Computed properties of In2B3Al3N8 (Pm)

This crystal was modelled from In2Ga3Al3N8 (Pm; itself made from InGa3N4 by substitution) by replacing Ga by B.

Method
Structure relaxed by PBE in the program VASP. Relaxed separately: the machine-learned potential PET-OMat-S.

Computing times, on virtual CPUs of a shared server
Method | k-points | One run
PBE (VASP) | 5×8×3 | 3.1 min on 2 CPUs
PET-OMat-S | n/a | under 1 s on 1 CPU
One run is the wall time to compute the 16-atom cell from scratch, at fixed geometry with those k-points, plus any analysis of its bands, orbitals and charges, which differs between methods.

A machine-learned potential finds that this structure, once disturbed, distorts and gains at least 241 meV per atom.

Properties
Property | PBE | PET-OMat-S
Band gap (eV) | 0.84 | n/a
Formation energy (eV/atom) | −0.482 | −0.539
Volume per atom (Å³) | 10.00 | 10.01
Harmonic-mean electron mass (m_e) | 0.349 | n/a
Harmonic-mean hole mass (m_e) | 0.72 | n/a

In PBE the gap is direct; the valence edge is mainly N p; the conduction edge is mainly N p and N s.

Stability
At 0 K, PET-OMat-S finds it unstable, with imaginary vibration at the zone centre (down to 362i cm⁻¹).

Structure
The crystal is monoclinic (Pm). Its primitive cell in fractional coordinates:
a, b, c = 5.257, 3.053, 9.972 Å; α, β, γ = 90°, 90.01°, 90°
N 0.1537 0.5 0.1195
N 0.1446 0.5 0.5634
N 0.027 0 0.3369
N 0.0291 0 0.7803
N 0.6607 0 0.0847
N 0.7058 0 0.5405
N 0.468 0.5 0.3169
N 0.4661 0.5 0.7706
Al 0.6682 0 0.27
Al 0.6751 0 0.7262
Al 0.4956 0.5 0.5004
B 0.1849 0.5 0.2704
B 0.1717 0.5 0.7195
B 0.9968 0 0.493
In 0.0086 0 0.9997
In 0.4774 0.5 0.9916

Al has 4 N at 1.84 to 2.00 Å; In has 4 N at 2.02 to 2.20 Å; B has 4 N at 1.51 to 1.86 Å.